Relaxed structures: Ga2Al3P4As

Films of Ga2Al3P4As with (010) faces were cut to different thicknesses. Each has the bulk's composition, and bare surfaces. Indices refer to the conventional cell of the ordered crystal (Cm). The in-plane lattice was held at the bulk's, and all atoms relaxed.

The (010) surface of Ga2Al3P4As (Cm), 3.9 Å film, relaxed in PBEsol (VASP):
20
Lattice="11.6629 0.0006 0 -2.5972 9.1653 0 0 0 14.9441" pbc="T T F"
As -0.224 4.196 6.062
P 10.084 0.497 6.329
P 1.149 7.902 6.302
P 5.016 2.378 6.395
P 6.233 6.022 6.408
Al -0.399 6.372 7.136
Ga 3.473 0.851 7.221
Al 9.916 2.664 7.177
Ga 4.716 4.499 7.285
Al 6.014 8.157 7.326
Al 1.481 3.574 7.619
Ga 8.005 5.434 7.723
Ga -2.414 9.081 7.659
Al 6.731 1.79 7.808
Al 2.786 7.246 7.767
P 1.7 1.439 8.536
P 9.548 6.961 8.549
P 8.279 3.32 8.642
P 2.954 5.08 8.615
As 4.309 8.778 8.882

The (010) surface of Ga2Al3P4As (Cm), 5.8 Å film, relaxed in PBEsol (VASP):
30
Lattice="11.6629 0.0006 0 -2.5972 9.1653 0 0 0 16.8883" pbc="T T F"
As 0.025 4.123 6.201
P 10.405 0.439 6.305
P 5.16 2.315 6.325
P 6.512 5.902 6.313
P 1.269 7.825 6.32
Al 6.089 8.135 6.841
Ga 3.433 0.866 6.892
Al 9.889 2.64 6.859
Ga 4.725 4.528 6.881
Al -0.481 6.396 6.87
Ga 11.446 0.091 8.444
P 1.753 1.443 8.444
Al 6.239 1.966 8.444
P 8.247 3.268 8.444
Al 1.078 3.739 8.444
P 3.045 5.103 8.444
Ga 7.574 5.567 8.444
P 9.515 6.961 8.444
Al 2.297 7.379 8.444
As 4.349 8.759 8.444
Ga 3.433 0.866 9.996
Al 9.889 2.64 10.03
Ga 4.725 4.528 10.007
Al -0.481 6.396 10.019
Al 6.089 8.135 10.047
P 10.405 0.439 10.583
P 5.16 2.315 10.563
P 6.512 5.902 10.575
P 1.269 7.825 10.568
As 0.025 4.123 10.688

The (010) surface of Ga2Al3P4As (Cm), 7.8 Å film, relaxed in PBEsol (VASP):
40
Lattice="11.6629 0.0006 0 -2.5972 9.1653 0 0 0 18.8324" pbc="T T F"
As 0.013 4.124 6.151
P 10.41 0.441 6.318
P 5.147 2.313 6.303
P 6.524 5.905 6.315
P 1.271 7.818 6.307
Ga 3.483 0.836 6.993
Al 9.956 2.629 6.981
Ga 4.785 4.508 6.975
Al -0.416 6.365 6.984
Al 6.146 8.116 6.957
Al 6.317 1.94 8.317
Al 1.192 3.695 8.271
Al 2.395 7.347 8.325
Ga 11.536 0.054 8.354
Ga 7.661 5.546 8.355
P 1.818 1.412 8.5
P 8.288 3.255 8.497
P 3.111 5.081 8.48
P 9.579 6.94 8.514
As 4.402 8.75 8.498
P 5.046 2.357 10.319
As -0.131 4.167 10.334
P 6.351 5.995 10.332
P 1.158 7.838 10.335
P 10.241 0.499 10.352
Ga 3.128 0.963 10.477
Al 9.525 2.765 10.508
Ga 4.406 4.636 10.478
Al -0.813 6.522 10.515
Al 5.725 8.278 10.561
Al 6.714 1.783 11.848
Ga 8.016 5.419 11.839
Al 1.613 3.533 11.876
Al 2.826 7.211 11.852
Ga -2.345 9.09 11.857
P 1.991 1.322 12.517
P 8.401 3.236 12.526
P 3.28 5.024 12.515
P 9.68 6.896 12.529
As 4.546 8.707 12.681
